Relaxed structures: Ga4Al3P3As4

One point defect at a time was put into Ga4Al3P3As4: As vacancy (site 3 of 4); P interstitial. The perfect cell has 42 atoms. Its lattice was held, and the atoms relaxed.

Ga4Al3P3As4 (R3m), relaxed in r2SCAN:
{"group": "R3m", "cell": {"a": 3.948, "c": 67.666}, "sites": [["Al", "3a", 0, 0, 0.2846], ["Al", "3a", 0, 0, 0.5717], ["Al", "3a", 0, 0, 0.7154], ["As", "3a", 0, 0, 0.0363], ["As", "3a", 0, 0, 0.3209], ["As", "3a", 0, 0, 0.4645], ["As", "3a", 0, 0, 0.8925], ["Ga", "3a", 0, 0, 0.0001], ["Ga", "3a", 0, 0, 0.1436], ["Ga", "3a", 0, 0, 0.4283], ["Ga", "3a", 0, 0, 0.8562], ["P", "3a", 0, 0, 0.1785], ["P", "3a", 0, 0, 0.6068], ["P", "3a", 0, 0, 0.7504]]}

Ga4Al3P3As4 (R3m), relaxed in r2SCAN+rVV10:
{"group": "R3m", "cell": {"a": 3.937, "c": 67.482}, "sites": [["Al", "3a", 0, 0, 0.2846], ["Al", "3a", 0, 0, 0.5717], ["Al", "3a", 0, 0, 0.7154], ["As", "3a", 0, 0, 0.0363], ["As", "3a", 0, 0, 0.3209], ["As", "3a", 0, 0, 0.4645], ["As", "3a", 0, 0, 0.8925], ["Ga", "3a", 0, 0, 0.0001], ["Ga", "3a", 0, 0, 0.1436], ["Ga", "3a", 0, 0, 0.4283], ["Ga", "3a", 0, 0, 0.8562], ["P", "3a", 0, 0, 0.1785], ["P", "3a", 0, 0, 0.6068], ["P", "3a", 0, 0, 0.7505]]}

A neutral As vacancy (site 3 of 4) in Ga4Al3P3As4 (R3m), 42-atom cell, spin-polarized, relaxed in r2SCAN:
41
Lattice="0 -6.8374 0 -5.9214 3.4187 0 1.9738 -1.1396 -22.5553" pbc="T T T"
Ga 0.026 -4.575 -22.543
Ga -1.946 -1.154 -22.543
Ga -3.915 2.261 -22.519
As -1.934 -3.426 -21.668
As -3.921 -0.031 -21.668
As 0.028 -0.016 -21.676
Al -1.913 -3.437 -19.196
Al -3.902 -0.044 -19.196
Al 0.063 -0.037 -19.209
P -1.93 1.114 -18.491
P -3.894 -2.345 -18.406
P 0.084 -2.293 -18.406
Al -2.137 1.234 -16.126
Al -3.876 -2.564 -16.003
Al 0.283 -2.199 -16.003
As 0.032 -4.604 -15.314
As -1.918 -1.145 -15.314
Ga -4.064 2.346 -12.993
Ga -0.062 -4.53 -12.873
Ga -2.029 -1.1 -12.873
P -2.055 -3.392 -12.17
P -4.011 0.058 -12.17
P -0.074 0.043 -12.106
Ga -2.034 -3.404 -9.786
Ga -3.99 0.045 -9.786
Ga -0.034 0.02 -9.743
As -0.049 -2.265 -8.917
As -3.984 -2.244 -8.917
As -2.017 1.164 -8.909
Ga -3.965 -2.263 -6.451
Ga -0.023 -2.273 -6.451
Ga -1.996 1.152 -6.446
P -0.017 -4.551 -5.679
P -1.989 -1.128 -5.679
P -3.969 2.291 -5.685
Al 0.003 -4.563 -3.294
Al -1.968 -1.14 -3.294
Al -3.948 2.279 -3.301
As -1.97 -3.423 -2.448
As -3.942 -0.001 -2.448
As 0.007 -0.004 -2.431

A neutral As vacancy (site 3 of 4) in Ga4Al3P3As4 (R3m), 42-atom cell, spin-polarized, relaxed in PBEsol (doubtful: it relaxed to a cell whose proportions differ from the given one's by over 8%):
41
Lattice="0 -6.8273 0 -5.9126 3.4136 0 1.9709 -1.1379 -22.5216" pbc="T T T"
Ga 0 -4.552 -22.502
Ga -1.971 -1.138 -22.502
Ga -3.941 2.276 -22.468
As -1.959 -3.408 -21.625
As -3.941 -0.013 -21.625
As -0.011 0.006 -21.626
Al -1.964 -3.41 -19.149
Al -3.941 -0.008 -19.149
Al -0.004 0.002 -19.15
P -3.94 -2.308 -18.384
P 0.029 -2.261 -18.384
P -1.997 1.153 -18.386
Al -3.942 -2.587 -15.992
Al 0.269 -2.12 -15.992
Al -2.236 1.291 -15.994
As 0.001 -4.551 -15.319
As -1.971 -1.139 -15.319
Ga -3.943 2.277 -12.954
Ga -0.001 -4.551 -12.887
Ga -1.972 -1.137 -12.887
P -1.978 -3.417 -12.149
P -3.943 0.008 -12.149
P 0.006 -0.003 -12.148
Ga -1.989 -3.423 -9.774
Ga -3.942 0.021 -9.774
Ga 0.016 -0.009 -9.772
As -3.942 -2.267 -8.913
As -0.008 -2.28 -8.913
As -1.965 1.135 -8.913
Ga -3.942 -2.272 -6.446
Ga -0.004 -2.277 -6.446
Ga -1.97 1.137 -6.446
P -0.001 -4.553 -5.68
P -1.97 -1.137 -5.68
P -3.944 2.277 -5.687
Al 0 -4.556 -3.294
Al -1.967 -1.136 -3.294
Al -3.946 2.278 -3.299
As -1.971 -3.414 -2.441
As -3.942 0.001 -2.441
As 0.001 -0.001 -2.418

A neutral As vacancy (site 3 of 4) in Ga4Al3P3As4 (R3m), 42-atom cell, spin-polarized, relaxed in r2SCAN+rVV10:
41
Lattice="0 -6.8186 0 -5.9051 3.4093 0 1.9684 -1.1364 -22.4939" pbc="T T T"
Ga 0.028 -4.563 -22.482
Ga -1.939 -1.152 -22.482
Ga -3.902 2.253 -22.454
As -1.926 -3.417 -21.607
As -3.909 -0.033 -21.607
As 0.03 -0.017 -21.616
Al 0.068 -0.039 -19.154
Al -1.903 -3.427 -19.139
Al -3.888 -0.048 -19.139
P -1.921 1.109 -18.439
P -3.879 -2.343 -18.346
P 0.089 -2.288 -18.346
Al -2.136 1.233 -16.078
Al -3.862 -2.576 -15.944
Al 0.3 -2.186 -15.944
As 0.035 -4.593 -15.271
As -1.91 -1.143 -15.271
Ga -4.061 2.345 -12.979
Ga -0.068 -4.515 -12.837
Ga -2.029 -1.093 -12.837
P -2.059 -3.382 -12.143
P -0.077 0.045 -12.074
P -4.005 0.065 -12.143
Ga -2.034 -3.395 -9.765
Ga -3.982 0.049 -9.765
Ga -0.035 0.02 -9.718
As -0.053 -2.259 -8.897
As -3.976 -2.234 -8.897
As -2.013 1.162 -8.888
Ga -3.955 -2.255 -6.439
Ga -0.025 -2.266 -6.439
Ga -1.992 1.15 -6.433
P -0.019 -4.538 -5.667
P -1.984 -1.124 -5.667
P -3.959 2.286 -5.675
Al 0.003 -4.551 -3.286
Al -1.962 -1.136 -3.286
Al -3.938 2.273 -3.294
As -1.965 -3.413 -2.44
As -3.931 -0.001 -2.44
As 0.008 -0.004 -2.421

A neutral P interstitial in Ga4Al3P3As4 (R3m), 42-atom cell, spin-polarized, relaxed in r2SCAN:
43
Lattice="0 -6.8374 0 -5.9214 3.4187 0 1.9738 -1.1396 -22.5553" pbc="T T T"
As 0.116 -6.778 -21.802
As -3.808 0.018 -21.803
As -1.815 -3.362 -21.745
Al 0.01 -6.455 -19.399
Al -3.581 -0.234 -19.4
Al -1.927 -3.426 -19.301
P -2.004 -5.602 -18.5
P -3.85 -2.405 -18.5
P 0.345 -3.336 -18.317
P -0.713 -1.505 -18.316
Al -0.077 -2.356 -16.081
Al -3.997 -2.331 -16.108
Al -2.015 1.072 -16.108
As -4.005 2.213 -15.294
As -0.057 -4.639 -15.206
As -2.043 -1.199 -15.205
Ga -0.058 -4.644 -12.772
Ga -2.047 -1.197 -12.772
Ga -4.007 2.211 -12.827
P -2.031 -3.486 -12.06
P -4.011 -0.056 -12.045
P -0.05 -0.078 -12.043
Ga -1.994 -3.464 -9.712
Ga -3.966 -0.035 -9.7
Ga -0.01 -0.049 -9.697
As -3.956 -2.315 -8.87
As -0.016 -2.324 -8.865
As -1.982 1.1 -8.872
Ga -1.943 -5.712 -6.438
Ga -3.916 -2.295 -6.436
Ga 0.029 -2.299 -6.434
P -3.915 -4.571 -5.689
P 0.036 -4.576 -5.685
P -1.934 -1.15 -5.693
Al 0.075 -4.559 -3.329
Al -3.88 -4.545 -3.332
Al -1.886 -1.123 -3.34
As 0.082 -6.825 -2.463
As -1.896 -3.399 -2.523
As -3.862 0.007 -2.523
Ga -1.849 -3.376 -0.098
Ga -3.817 0.035 -0.098
Ga -5.771 -3.367 -0.015

A neutral P interstitial in Ga4Al3P3As4 (R3m), 42-atom cell, spin-polarized, relaxed in PBEsol (doubtful: it relaxed to a cell whose proportions differ from the given one's by over 8%):
43
Lattice="0 -6.8273 0 -5.9126 3.4136 0 1.9709 -1.1379 -22.5216" pbc="T T T"
As 0.125 -6.763 -21.771
As -3.794 0.025 -21.771
As -1.799 -3.348 -21.72
Al 0.011 -6.432 -19.367
Al -3.565 -0.237 -19.367
Al -1.91 -3.411 -19.281
P -2 -5.585 -18.467
P -3.838 -2.402 -18.467
P 0.34 -3.356 -18.276
P -0.737 -1.489 -18.276
Al -0.075 -2.354 -16.068
Al -3.995 -2.319 -16.088
Al -2.005 1.062 -16.088
As -3.996 2.21 -15.273
As -0.058 -4.628 -15.173
As -2.036 -1.202 -15.174
Ga -4.012 2.201 -12.814
Ga -0.07 -4.649 -12.749
Ga -2.059 -1.202 -12.749
P -2.04 -3.488 -12.043
P -4.019 -0.061 -12.026
P -0.061 -0.09 -12.023
Ga -1.998 -3.463 -9.704
Ga -0.014 -0.055 -9.687
Ga -3.966 -0.037 -9.691
As -3.955 -2.314 -8.855
As -1.983 1.095 -8.857
As -0.024 -2.326 -8.848
Ga -1.941 -5.704 -6.426
Ga -3.91 -2.291 -6.423
Ga 0.029 -2.297 -6.419
P -3.91 -4.565 -5.687
P 0.035 -4.571 -5.681
P -1.931 -1.148 -5.69
Al 0.079 -4.551 -3.327
Al -3.872 -4.534 -3.331
Al -1.877 -1.116 -3.34
As 0.086 -6.812 -2.454
As -1.889 -3.39 -2.523
As -3.851 0.01 -2.523
Ga -1.834 -3.367 -0.101
Ga -3.804 0.045 -0.101
Ga -5.751 -3.354 -0.009

A neutral P interstitial in Ga4Al3P3As4 (R3m), 42-atom cell, spin-polarized, relaxed in r2SCAN+rVV10:
43
Lattice="0 -6.8186 0 -5.9051 3.4093 0 1.9684 -1.1364 -22.4939" pbc="T T T"
As 0.119 -6.759 -21.746
As -1.805 -3.35 -21.689
As -3.795 0.02 -21.746
Al 0.01 -6.43 -19.349
Al -1.916 -3.413 -19.254
Al -3.566 -0.237 -19.35
P -2.001 -5.583 -18.447
P -3.837 -2.402 -18.447
P 0.348 -3.328 -18.264
P -0.71 -1.496 -18.264
Al -3.99 -2.325 -16.062
Al -2.011 1.067 -16.061
Al -0.078 -2.351 -16.034
As -0.06 -4.628 -15.159
As -2.041 -1.197 -15.159
As -3.996 2.206 -15.249
Ga -3.999 2.204 -12.791
Ga -0.061 -4.633 -12.733
Ga -2.045 -1.195 -12.733
P -2.029 -3.478 -12.027
P -4.004 -0.056 -12.011
P -0.053 -0.081 -12.009
Ga -1.991 -3.455 -9.685
Ga -0.011 -0.05 -9.67
Ga -3.957 -0.035 -9.673
As -3.947 -2.309 -8.847
As -0.018 -2.319 -8.841
As -1.978 1.096 -8.849
Ga -1.938 -5.697 -6.423
Ga -3.905 -2.288 -6.42
Ga 0.029 -2.293 -6.417
P -3.905 -4.559 -5.678
P 0.035 -4.564 -5.673
P -1.929 -1.147 -5.681
Al -3.869 -4.532 -3.325
Al 0.075 -4.547 -3.322
Al -1.879 -1.118 -3.332
As 0.082 -6.806 -2.454
As -1.89 -3.389 -2.519
As -3.85 0.008 -2.518
Ga -1.84 -3.365 -0.102
Ga -3.804 0.037 -0.101
Ga -5.751 -3.355 -0.013
